Crystal record: LaCuNiP2 (I-4m2)

LaCuNiP2 was derived from LaRhNiP2 (I-4m2) by replacing Rh by Cu.

Our DFT code relaxed the cell in PBEsol, with our DFT code's soft PAW datasets, plane waves to 420 eV, Gaussian smearing of 0.1 eV. A copy was also relaxed with the hybrid HSE06 (our DFT code).

Computing times, on virtual CPUs of a shared AMD EPYC server
Method | k-points | One run
PBEsol (our DFT code) | 10×10×10 | 62 s on 1 CPU
r2SCAN (our DFT code) | 10×10×10 | 56 s on 1 CPU
r2SCAN-L (VASP) | 10×10×10 | not given
HSE06 (our DFT code) | 8×8×8 | 53 s on 4 CPUs
PBEsol+DMFT (w2dynamics) | 12×12×12 | not given
One run is the wall time to compute the 5-atom cell from scratch, at fixed geometry with those k-points, plus any analysis of its bands, orbitals and charges, which differs between methods. DMFT's k-points and times are for primitive cells, which can have fewer atoms, and one run covers its bands and all the iterations of its loop.

The properties listed below are for a state with no moment on Ni. The formation energy's elemental references include orthorhombic P. The plasma energy is the unscreened one, from the bands' slopes on the Fermi surface, which was sampled on a fine grid of its own, and not on the k-mesh. It is not the plasmon's energy, which is shifted by transitions between bands. Among metals that have been measured, Drude fits to optical data mostly come within 10% of such values for simple and noble metals. They are up to about 40% lower for transition metals and their compounds, and lower still for strongly correlated ones. The mean over directions is a root mean square. The product ρλ of resistivity and mean free path follows from the Fermi surface alone, which was sampled on a fine grid of its own, and not on the k-mesh. It assumes one mean free path λ for all electrons, and gives neither ρ nor λ by itself. The smaller it is, the less resistivity a thin film's or wire's surfaces add. As a guide to real films it is rough: among metals that have been measured, fits to resistivity against thickness match it for some, and are larger for most, at times tenfold. The mean over directions is a harmonic one. HSE06 tends to make a metal's bands too wide and its moments too large, so a GGA is often nearer to measurement.

Formation energy (eV/atom): PBEsol gives −0.926, HSE06 gives −0.949
Volume per atom (Å³): PBEsol gives 15.76, HSE06 gives 15.70
Drude plasma energy (mean over directions), in eV: PBEsol gives 4.15
Resistivity times mean free path, ρλ (mean over directions), in 10⁻¹⁶ Ω m²: PBEsol gives 13.2

It has no band gap in PBEsol. It has none in HSE06 either. Dynamical mean-field theory (PBEsol+DMFT in w2dynamics; U = 8.5 eV and J = 0.93 eV on Ni d; a static U of 2 eV on P p; no 4f states) describes the paramagnet at 600 K. Such results depend on U and J, and some true Mott insulators stay metals. The paramagnet is a Fermi liquid. It has a mass enhancement of 1.1 and no large unscreened d moment.

At 0 K, PBEsol finds an imaginary vibration in a supercell of 320 atoms, which may only come from too few k-points, though PBEsol in the program VASP finds no imaginary vibration at the zone centre.

The crystal is tetragonal (I-4m2). Its primitive cell in POSCAR format:
LaCuNiP2
1.0
-3.8999 0 0
0 3.8999 0
1.95 -1.95 -5.1811
P Ni Cu La
2 1 1 1
Direct
0.6337 0.6337 0.2674
0.3663 0.3663 0.7326
0.25 0.75 0.5
0.75 0.25 0.5
0 0 0